Relaxed structures: K5H4F

Shear strain was applied to K5H4F between [0001] and [11-20]. The strain is the decrease of the right angle between them, in hundredths of a radian. Indices refer to the conventional cell of the ordered crystal (R-3m). On the cubic axes of the simpler crystal in which H and F aren't told apart, [0001] is of the type <111> and [11-20] is of the type <110>. Only the atoms relaxed in the strained cells.

K5H4F (R-3m), relaxed in r2SCAN+D3(BJ) (our DFT code):
{"group": "R-3m", "cell": {"a": 3.905, "c": 47.822}, "sites": [["F", "3b", 0, 0, 0.5], ["H", "6c", 0, 0, 0.1022], ["H", "6c", 0, 0, 0.2992], ["K", "3a", 0, 0, 0], ["K", "6c", 0, 0, 0.1972], ["K", "6c", 0, 0, 0.4015]]}

K5H4F (R-3m), relaxed in AM05 (SIESTA):
{"group": "R-3m", "cell": {"a": 3.957, "c": 48.657}, "sites": [["F", "3b", 0, 0, 0.5], ["H", "6c", 0, 0, 0.1022], ["H", "6c", 0, 0, 0.2993], ["K", "3a", 0, 0, 0], ["K", "6c", 0, 0, 0.1971], ["K", "6c", 0, 0, 0.4015]]}

K5H4F (R-3m), +1.2% shear strain between [0001] and [11-20], relaxed in HSE06 (our DFT code):
{"group": "P-1", "cell": {"a": 3.957, "b": 3.957, "c": 16.318, "alpha": 89.66, "beta": 83.38, "gamma": 60.0}, "sites": [["F", "1g", 0, 0.5, 0.5], ["H", "2i", 0.2048, 0.8971, 0.6942], ["H", "2i", 0.4016, 0.299, 0.898], ["K", "1a", 0, 0, 0], ["K", "2i", 0.1968, 0.4019, 0.2039], ["K", "2i", 0.394, 0.8035, 0.4074]]}

K5H4F (R-3m), +1.2% shear strain between [0001] and [11-20], relaxed in PBEsol (our DFT code):
{"group": "P-1", "cell": {"a": 3.909, "b": 3.909, "c": 16.117, "alpha": 83.38, "beta": 89.66, "gamma": 60.0}, "sites": [["F", "1f", 0.5, 0, 0.5], ["H", "2i", 0.1027, 0.7953, 0.3059], ["H", "2i", 0.2992, 0.4015, 0.898], ["K", "1a", 0, 0, 0], ["K", "2i", 0.1965, 0.606, 0.5924], ["K", "2i", 0.4017, 0.1969, 0.204]]}

K5H4F (R-3m), +1.2% shear strain between [0001] and [11-20], relaxed in r2SCAN (our DFT code):
{"group": "P-1", "cell": {"a": 3.941, "b": 3.941, "c": 16.226, "alpha": 89.66, "beta": 83.37, "gamma": 60.0}, "sites": [["F", "1g", 0, 0.5, 0.5], ["H", "2i", 0.2058, 0.8965, 0.6929], ["H", "2i", 0.402, 0.2988, 0.8976], ["K", "1a", 0, 0, 0], ["K", "2i", 0.1961, 0.4024, 0.2048], ["K", "2i", 0.3928, 0.8043, 0.4088]]}

K5H4F (R-3m), +1.2% shear strain between [0001] and [11-20], relaxed in r2SCAN+D3(BJ) (our DFT code):
{"group": "P-1", "cell": {"a": 3.905, "b": 3.905, "c": 16.076, "alpha": 89.66, "beta": 83.37, "gamma": 60.0}, "sites": [["F", "1g", 0, 0.5, 0.5], ["H", "2i", 0.2056, 0.8966, 0.6933], ["H", "2i", 0.4019, 0.2988, 0.8977], ["K", "1a", 0, 0, 0], ["K", "2i", 0.1961, 0.4023, 0.2046], ["K", "2i", 0.3931, 0.8042, 0.4083]]}

K5H4F (R-3m), +1.2% shear strain between [0001] and [11-20], relaxed in AM05 (SIESTA):
{"group": "P-1", "cell": {"a": 3.957, "b": 3.957, "c": 16.356, "alpha": 89.66, "beta": 83.4, "gamma": 60.0}, "sites": [["F", "1g", 0, 0.5, 0.5], ["H", "2i", 0.2057, 0.8965, 0.6933], ["H", "2i", 0.4019, 0.2989, 0.8978], ["K", "1a", 0, 0, 0], ["K", "2i", 0.1962, 0.4023, 0.2045], ["K", "2i", 0.3929, 0.8042, 0.4086]]}

K5H4F (R-3m), +2.4% shear strain between [0001] and [11-20], relaxed in HSE06 (our DFT code):
{"group": "P-1", "cell": {"a": 3.957, "b": 3.957, "c": 16.295, "alpha": 89.32, "beta": 83.71, "gamma": 60.0}, "sites": [["F", "1g", 0, 0.5, 0.5], ["H", "2i", 0.2058, 0.8961, 0.6942], ["H", "2i", 0.402, 0.2987, 0.898], ["K", "1a", 0, 0, 0], ["K", "2i", 0.1961, 0.4026, 0.2039], ["K", "2i", 0.3929, 0.8047, 0.4074]]}

K5H4F (R-3m), +2.4% shear strain between [0001] and [11-20], relaxed in PBEsol (our DFT code):
{"group": "P-1", "cell": {"a": 3.909, "b": 3.909, "c": 16.095, "alpha": 83.71, "beta": 89.32, "gamma": 60.0}, "sites": [["F", "1f", 0.5, 0, 0.5], ["H", "2i", 0.104, 0.794, 0.306], ["H", "2i", 0.2987, 0.402, 0.898], ["K", "1a", 0, 0, 0], ["K", "2i", 0.195, 0.6075, 0.5924], ["K", "2i", 0.4026, 0.196, 0.204]]}

K5H4F (R-3m), +2.4% shear strain between [0001] and [11-20], relaxed in r2SCAN (our DFT code):
{"group": "P-1", "cell": {"a": 3.941, "b": 3.941, "c": 16.203, "alpha": 89.32, "beta": 83.7, "gamma": 60.0}, "sites": [["F", "1g", 0, 0.5, 0.5], ["H", "2i", 0.207, 0.8953, 0.6929], ["H", "2i", 0.4024, 0.2984, 0.8976], ["K", "1a", 0, 0, 0], ["K", "2i", 0.1953, 0.4031, 0.2048], ["K", "2i", 0.3914, 0.8057, 0.4088]]}

K5H4F (R-3m), +2.4% shear strain between [0001] and [11-20], relaxed in r2SCAN+D3(BJ) (our DFT code):
{"group": "P-1", "cell": {"a": 3.905, "b": 3.905, "c": 16.054, "alpha": 89.32, "beta": 83.7, "gamma": 60.0}, "sites": [["F", "1g", 0, 0.5, 0.5], ["H", "2i", 0.2068, 0.8954, 0.6933], ["H", "2i", 0.4023, 0.2984, 0.8977], ["K", "1a", 0, 0, 0], ["K", "2i", 0.1953, 0.4032, 0.2046], ["K", "2i", 0.3917, 0.8056, 0.4083]]}

K5H4F (R-3m), +2.4% shear strain between [0001] and [11-20], relaxed in AM05 (SIESTA):
{"group": "P-1", "cell": {"a": 3.957, "b": 3.957, "c": 16.333, "alpha": 89.32, "beta": 83.73, "gamma": 60.0}, "sites": [["F", "1g", 0, 0.5, 0.5], ["H", "2i", 0.207, 0.8953, 0.6933], ["H", "2i", 0.4023, 0.2985, 0.8978], ["K", "1a", 0, 0, 0], ["K", "2i", 0.1953, 0.4032, 0.2045], ["K", "2i", 0.3915, 0.8054, 0.4086]]}

K5H4F (R-3m), +3.6% shear strain between [0001] and [11-20], relaxed in HSE06 (our DFT code):
{"group": "P-1", "cell": {"a": 3.957, "b": 3.957, "c": 16.273, "alpha": 88.98, "beta": 84.05, "gamma": 60.01}, "sites": [["F", "1g", 0, 0.5, 0.5], ["H", "2i", 0.2067, 0.8951, 0.6942], ["H", "2i", 0.4023, 0.2983, 0.898], ["K", "1a", 0, 0, 0], ["K", "2i", 0.1954, 0.4033, 0.2039], ["K", "2i", 0.3918, 0.8058, 0.4074]]}

K5H4F (R-3m), +3.6% shear strain between [0001] and [11-20], relaxed in PBEsol (our DFT code):
{"group": "P-1", "cell": {"a": 3.909, "b": 3.909, "c": 16.073, "alpha": 84.05, "beta": 88.98, "gamma": 60.01}, "sites": [["F", "1f", 0.5, 0, 0.5], ["H", "2i", 0.105, 0.793, 0.306], ["H", "2i", 0.2984, 0.4023, 0.898], ["K", "1a", 0, 0, 0], ["K", "2i", 0.1938, 0.6087, 0.5924], ["K", "2i", 0.4033, 0.1953, 0.204]]}

K5H4F (R-3m), +3.6% shear strain between [0001] and [11-20], relaxed in r2SCAN (our DFT code):
{"group": "P-1", "cell": {"a": 3.941, "b": 3.941, "c": 16.181, "alpha": 88.98, "beta": 84.04, "gamma": 60.01}, "sites": [["F", "1g", 0, 0.5, 0.5], ["H", "2i", 0.2081, 0.8942, 0.6929], ["H", "2i", 0.4027, 0.2981, 0.8976], ["K", "1a", 0, 0, 0], ["K", "2i", 0.1945, 0.4039, 0.2048], ["K", "2i", 0.39, 0.8071, 0.4088]]}

K5H4F (R-3m), +3.6% shear strain between [0001] and [11-20], relaxed in r2SCAN+D3(BJ) (our DFT code):
{"group": "P-1", "cell": {"a": 3.905, "b": 3.905, "c": 16.032, "alpha": 88.98, "beta": 84.04, "gamma": 60.01}, "sites": [["F", "1g", 0, 0.5, 0.5], ["H", "2i", 0.208, 0.8942, 0.6933], ["H", "2i", 0.4028, 0.298, 0.8977], ["K", "1a", 0, 0, 0], ["K", "2i", 0.1945, 0.404, 0.2046], ["K", "2i", 0.3903, 0.8071, 0.4083]]}

K5H4F (R-3m), +3.6% shear strain between [0001] and [11-20], relaxed in AM05 (SIESTA):
{"group": "P-1", "cell": {"a": 3.957, "b": 3.957, "c": 16.311, "alpha": 88.98, "beta": 84.06, "gamma": 60.01}, "sites": [["F", "1g", 0, 0.5, 0.5], ["H", "2i", 0.208, 0.8943, 0.6933], ["H", "2i", 0.4027, 0.2981, 0.8978], ["K", "1a", 0, 0, 0], ["K", "2i", 0.1946, 0.4038, 0.2045], ["K", "2i", 0.3904, 0.8065, 0.4085]]}
